Relaxed structures: HgAlInS2Se2

One point defect at a time was put into HgAlInS2Se2: In vacancy; Hg vacancy. The perfect cell has 35 atoms. Its lattice was held, and the atoms relaxed.

HgAlInS2Se2 (C2), relaxed in PBE:
{"group": "C2", "cell": {"a": 8.043, "b": 11.303, "c": 5.713, "beta": 133.92}, "sites": [["Al", "2a", 0, 0.507, 0], ["Hg", "2a", 0, 0.9998, 0], ["In", "2b", 0, 0.7474, 0.5], ["S", "4c", 0.2342, 0.6275, 0.0149], ["Se", "4c", 0.2024, 0.3704, 0.4553]]}

A neutral In vacancy in HgAlInS2Se2 (C2), 35-atom cell, spin-polarized, relaxed in PBE:
{"group": "C2", "cell": {"a": 18.173, "b": 11.303, "c": 12.691, "beta": 134.15}, "sites": [["Al", "2a", 0, 0.3056, 0], ["Al", "4c", 0.0943, 0.802, 0.7891], ["Al", "4c", 0.1964, 0.3125, 0.6084], ["Hg", "2a", 0, 0.7909, 0], ["Hg", "4c", 0.104, 0.3205, 0.8061], ["Hg", "4c", 0.1965, 0.7906, 0.6154], ["In", "4c", 0.1062, 0.5436, 0.3033], ["In", "4c", 0.1853, 0.0506, 0.081], ["S", "4c", 0.0425, 0.9213, 0.8742], ["S", "4c", 0.0498, 0.4306, 0.9188], ["S", "4c", 0.1098, 0.9198, 0.6614], ["S", "4c", 0.1593, 0.4453, 0.6981], ["S", "4c", 0.2422, 0.4062, 0.5041], ["Se", "4c", 0.0336, 0.6576, 0.3908], ["Se", "4c", 0.0352, 0.1893, 0.4465], ["Se", "4c", 0.1287, 0.1691, 0.1932], ["Se", "4c", 0.1746, 0.6666, 0.2099], ["Se", "4c", 0.236, 0.6774, 0.9937]]}

A neutral Hg vacancy in HgAlInS2Se2 (C2), 35-atom cell, spin-polarized, relaxed in PBE:
{"group": "C2", "cell": {"a": 18.173, "b": 11.303, "c": 12.691, "beta": 134.15}, "sites": [["Al", "2a", 0, 0.5055, 0], ["Al", "4c", 0.1016, 0.0069, 0.8015], ["Al", "4c", 0.2007, 0.5097, 0.6007], ["Hg", "4c", 0.0982, 0.5007, 0.7974], ["Hg", "4c", 0.2, 0.9969, 0.5998], ["In", "2b", 0, 0.2457, 0.5], ["In", "4c", 0.0998, 0.7518, 0.2954], ["In", "4c", 0.1941, 0.2389, 0.0915], ["S", "4c", 0.0494, 0.6274, 0.9154], ["S", "4c", 0.0502, 0.1113, 0.8907], ["S", "4c", 0.1494, 0.6293, 0.6844], ["S", "4c", 0.1512, 0.1276, 0.7154], ["S", "4c", 0.2481, 0.6292, 0.5109], ["Se", "4c", 0.0307, 0.869, 0.3919], ["Se", "4c", 0.0707, 0.3694, 0.4106], ["Se", "4c", 0.1317, 0.3681, 0.1904], ["Se", "4c", 0.1531, 0.8936, 0.1939], ["Se", "4c", 0.2345, 0.8696, 0.9947]]}
